Computed properties of BaCoSnS4 (I-4)

BaCoSnS4 was derived from BaCoSnSe4 (I-4; itself made from BaFe2S4 by substitution) by replacing Se by S.

Structure relaxed by PBE in the program VASP. Relaxed separately: the machine-learned potential SevenNet-0.

Computing times, on virtual CPUs of a shared server
Method | k-points | One run
PBE (VASP) | 7×7×7 | 3.1 min on 6 CPUs
SevenNet-0 | n/a | under 1 s on 1 CPU
One run is the wall time to compute the 7-atom cell from scratch, at fixed geometry with those k-points, plus any analysis of its bands, orbitals and charges, which differs between methods.

A machine-learned potential finds that this structure, once disturbed, distorts and gains at least 56 meV per atom. The formation energy's elemental references include the S8 molecule. The spins were started parallel, and another order may lie lower.

The crystal is tetragonal (I-4). Its primitive cell in POSCAR format:
BaCoSnS4
1.0
-3.9977 3.9977 3.0711
3.9977 -3.9977 3.0711
3.9977 3.9977 -3.0711
Co S Sn Ba
1 4 1 1
Direct
0.25 0.75 0.5
0.6266 0.8092 0.4632
0.8366 0.3734 0.1826
0.1908 0.654 0.8174
0.346 0.1634 0.5368
0.75 0.25 0.5
0 0 0

Ba has 4 S at 3.21 Å.

At 0 K, SevenNet-0 finds it unstable, with imaginary vibration at the zone centre (down to 44i cm⁻¹).

Method | Band gap (eV) | Formation energy (eV/atom) | Spin moment per atom (μB) | Volume per atom (Å³)
PBE | 0.60 | −0.745 | 0.43 | 28.05
SevenNet-0 | n/a | −0.825 | n/a | 26.13

In PBE the valence edge is mainly Co d; the conduction edge is mainly Co d.